Crystal record: Ru2BiSb (P21/c)

Ru2BiSb was derived from RuSb (Pnma) by making a 2 + 2 superlattice of Sb and Bi (010) planes.

How was it computed?
We optimised the atoms and lattice with plane-wave r2SCAN in VASP, keeping the symmetry. For comparison we relaxed it with PBEsol (Quantum ESPRESSO) and the machine-learned potential SevenNet-0.

Computing times, on virtual CPUs of a shared Intel Xeon server
Method | k-points | One run
r2SCAN (VASP) | 6×5×5 | not given
r2SCAN (GPAW) | 6×5×5 | 15 min on 8 CPUs
PBEsol (Quantum ESPRESSO) | 6×5×5 | not given
SevenNet-0 | n/a | under 1 s on 1 CPU
One run is the wall time to compute the 16-atom cell from scratch, at fixed geometry with those k-points, plus any analysis of its bands, orbitals and charges, which differs between methods.

The density of states is a broadened average over interpolated bands, and can be 20% or more from the value at the Fermi level itself.

What does the calculation predict?
Property | r2SCAN | PBEsol | SevenNet-0
Formation energy (eV/atom) | 0.067 | 0.106 | 0.022
Volume per atom (Å³) | 19.43 | 19.04 | 19.83
Bulk modulus (GPa) | n/a | n/a | 122
Density of states within 0.4 eV of E_F (states/eV per atom) | 0.79 | 0.84 | n/a

It has no band gap in r2SCAN, and the states at the Fermi level are mainly Ru d.

What is known of its stability?
At 0 K, SevenNet-0 finds no imaginary vibration in a supercell of 64 atoms. In r2SCAN it is unstable against its elements.

Where are the atoms?
data_Ru2BiSb
_symmetry_space_group_name_H-M 'P21/c'
_symmetry_Int_Tables_number 14
_cell_length_a 7.573
_cell_length_b 6.802
_cell_length_c 6.035
_cell_angle_alpha 90
_cell_angle_beta 90.21
_cell_angle_gamma 90
loop_
_atom_site_label
_atom_site_fract_x
_atom_site_fract_y
_atom_site_fract_z
Ru1 0.3471 0.7912 0.0008
Ru2 0.1027 0.2085 0.007
Bi1 0.3771 0.0933 0.2907
Sb1 0.1229 0.5638 0.2016